Relaxed structures: Zr3NbPd2

The outermost plane of Pd on both faces of a (110) film of Zr3NbPd2 was replaced by Ni, Cu or Pt. The film has 24 atoms in its cell. They relaxed, at the in-plane lattice that an earlier step gave it.

A (110) film of Zr3NbPd2, about 10 Å thick ({110} on the underlying cubic axes), relaxed in PBEsol:
24
Lattice="9.7699 0 0 0 4.7667 0 0 0 20.1455" pbc="T T F"
Zr 0 2.383 6.332
Zr 3.284 2.383 6.447
Zr 6.486 2.383 6.447
Pd 1.537 0 6.695
Pd 8.233 0 6.695
Nb 4.885 0 6.832
Pd 1.499 2.383 8.588
Pd 8.27 2.383 8.588
Nb 4.885 2.383 8.749
Zr 0 0 8.919
Zr 3.148 0 8.977
Zr 6.622 0 8.977
Zr 0 2.383 11.227
Zr 3.148 2.383 11.169
Zr 6.622 2.383 11.169
Nb 4.885 0 11.397
Pd 1.499 0 11.557
Pd 8.27 0 11.557
Nb 4.885 2.383 13.313
Pd 1.537 2.383 13.451
Pd 8.233 2.383 13.451
Zr 3.284 0 13.699
Zr 6.486 0 13.699
Zr 0 0 13.814

A (110) film of Zr3NbPd2, about 10 Å thick ({110} on the underlying cubic axes), relaxed in r2SCAN:
24
Lattice="9.7699 0 0 0 4.7667 0 0 0 20.1455" pbc="T T F"
Zr 0 2.383 6.231
Zr 3.275 2.383 6.35
Zr 6.495 2.383 6.35
Pd 1.544 0 6.636
Pd 8.226 0 6.636
Nb 4.885 0 6.805
Pd 1.499 2.383 8.526
Pd 8.271 2.383 8.526
Nb 4.885 2.383 8.699
Zr 0 0 8.895
Zr 3.119 0 8.971
Zr 6.651 0 8.971
Zr 3.119 2.383 11.174
Zr 6.651 2.383 11.174
Zr 0 2.383 11.251
Nb 4.885 0 11.446
Pd 1.499 0 11.62
Pd 8.271 0 11.62
Nb 4.885 2.383 13.34
Pd 1.544 2.383 13.51
Pd 8.226 2.383 13.51
Zr 3.275 0 13.796
Zr 6.495 0 13.796
Zr 0 0 13.914

A (110) film of Zr3NbPd2, about 10 Å thick ({110} on the underlying cubic axes), with Ni for the outermost Pd, relaxed in PBEsol:
24
Lattice="9.7699 0 0 0 4.7667 0 0 0 20.4828" pbc="T T F"
Zr 0 2.383 6.62
Zr 3.24 2.383 6.66
Zr 6.53 2.383 6.66
Ni 1.52 0 7.033
Nb 4.885 0 7.022
Ni 8.25 0 7.033
Pd 1.537 2.383 8.805
Pd 8.233 2.383 8.805
Nb 4.885 2.383 8.919
Zr 0 0 9.042
Zr 3.143 0 9.124
Zr 6.627 0 9.124
Zr 0 2.383 11.44
Zr 3.143 2.383 11.359
Zr 6.627 2.383 11.359
Nb 4.885 0 11.563
Pd 1.537 0 11.678
Pd 8.233 0 11.678
Ni 1.52 2.383 13.45
Nb 4.885 2.383 13.461
Ni 8.25 2.383 13.45
Zr 3.24 0 13.822
Zr 6.53 0 13.822
Zr 0 0 13.863

A (110) film of Zr3NbPd2, about 10 Å thick ({110} on the underlying cubic axes), with Ni for the outermost Pd, relaxed in r2SCAN:
24
Lattice="9.7699 0 0 0 4.7667 0 0 0 20.4828" pbc="T T F"
Zr 0 2.383 6.5
Zr 3.226 2.383 6.563
Zr 6.544 2.383 6.563
Ni 1.524 0 6.966
Nb 4.885 0 6.99
Ni 8.246 0 6.966
Pd 1.53 2.383 8.724
Pd 8.24 2.383 8.724
Nb 4.885 2.383 8.873
Zr 0 0 9.012
Zr 3.106 0 9.122
Zr 6.664 0 9.122
Zr 3.106 2.383 11.36
Zr 6.664 2.383 11.36
Zr 0 2.383 11.471
Nb 4.885 0 11.61
Pd 1.53 0 11.759
Pd 8.24 0 11.759
Ni 1.524 2.383 13.517
Nb 4.885 2.383 13.493
Ni 8.246 2.383 13.517
Zr 3.226 0 13.92
Zr 6.544 0 13.92
Zr 0 0 13.983

A (110) film of Zr3NbPd2, about 10 Å thick ({110} on the underlying cubic axes), with Cu for the outermost Pd, relaxed in PBEsol:
24
Lattice="9.7699 0 0 0 4.7667 0 0 0 20.4828" pbc="T T F"
Zr 0 2.383 6.631
Zr 3.286 2.383 6.63
Zr 6.484 2.383 6.63
Cu 1.605 0 6.911
Nb 4.885 0 6.932
Cu 8.165 0 6.911
Pd 1.553 2.383 8.766
Pd 8.217 2.383 8.766
Nb 4.885 2.383 8.925
Zr 0 0 9.088
Zr 3.193 0 9.135
Zr 6.576 0 9.135
Zr 3.193 2.383 11.348
Zr 6.576 2.383 11.348
Zr 0 2.383 11.395
Nb 4.885 0 11.558
Pd 1.553 0 11.717
Pd 8.217 0 11.717
Cu 1.605 2.383 13.571
Nb 4.885 2.383 13.551
Cu 8.165 2.383 13.571
Zr 0 0 13.852
Zr 3.286 0 13.853
Zr 6.484 0 13.853

A (110) film of Zr3NbPd2, about 10 Å thick ({110} on the underlying cubic axes), with Cu for the outermost Pd, relaxed in r2SCAN:
24
Lattice="9.7699 0 0 0 4.7667 0 0 0 20.4828" pbc="T T F"
Zr 0 2.383 6.493
Zr 3.269 2.383 6.532
Zr 6.501 2.383 6.532
Cu 1.592 0 6.851
Nb 4.885 0 6.899
Cu 8.178 0 6.851
Pd 1.529 2.383 8.673
Pd 8.241 2.383 8.673
Nb 4.885 2.383 8.864
Zr 0 0 9.063
Zr 3.162 0 9.121
Zr 6.608 0 9.121
Zr 0 2.383 11.419
Zr 3.162 2.383 11.362
Zr 6.608 2.383 11.362
Nb 4.885 0 11.619
Pd 1.529 0 11.81
Pd 8.241 0 11.81
Cu 1.592 2.383 13.632
Nb 4.885 2.383 13.584
Cu 8.178 2.383 13.632
Zr 0 0 13.99
Zr 3.269 0 13.951
Zr 6.501 0 13.951

A (110) film of Zr3NbPd2, about 10 Å thick ({110} on the underlying cubic axes), with Pt for the outermost Pd, relaxed in PBEsol:
24
Lattice="9.7699 0 0 0 4.7667 0 0 0 20.4828" pbc="T T F"
Zr 0 2.383 6.465
Zr 3.247 2.383 6.597
Zr 6.523 2.383 6.597
Pt 1.561 0 6.879
Pt 8.209 0 6.879
Nb 4.885 0 7.008
Pd 1.502 2.383 8.777
Pd 8.268 2.383 8.777
Nb 4.885 2.383 8.889
Zr 0 0 9.067
Zr 3.144 0 9.146
Zr 6.626 0 9.146
Zr 3.144 2.383 11.337
Zr 6.626 2.383 11.337
Zr 0 2.383 11.416
Nb 4.885 0 11.594
Pd 1.502 0 11.706
Pd 8.268 0 11.706
Nb 4.885 2.383 13.475
Pt 1.561 2.383 13.604
Pt 8.209 2.383 13.604
Zr 3.247 0 13.886
Zr 6.523 0 13.886
Zr 0 0 14.018

A (110) film of Zr3NbPd2, about 10 Å thick ({110} on the underlying cubic axes), with Pt for the outermost Pd, relaxed in r2SCAN:
24
Lattice="9.7699 0 0 0 4.7667 0 0 0 20.4828" pbc="T T F"
Zr 0 2.383 6.369
Zr 3.231 2.383 6.501
Zr 6.539 2.383 6.501
Pt 1.565 0 6.82
Pt 8.205 0 6.82
Nb 4.885 0 6.98
Pd 1.506 2.383 8.72
Pd 8.264 2.383 8.72
Nb 4.885 2.383 8.836
Zr 0 0 9.042
Zr 3.116 0 9.138
Zr 6.653 0 9.138
Zr 3.116 2.383 11.345
Zr 6.653 2.383 11.345
Zr 0 2.383 11.441
Nb 4.885 0 11.647
Pd 1.506 0 11.763
Pd 8.264 0 11.763
Nb 4.885 2.383 13.503
Pt 1.565 2.383 13.663
Pt 8.205 2.383 13.663
Zr 3.231 0 13.982
Zr 6.539 0 13.982
Zr 0 0 14.113
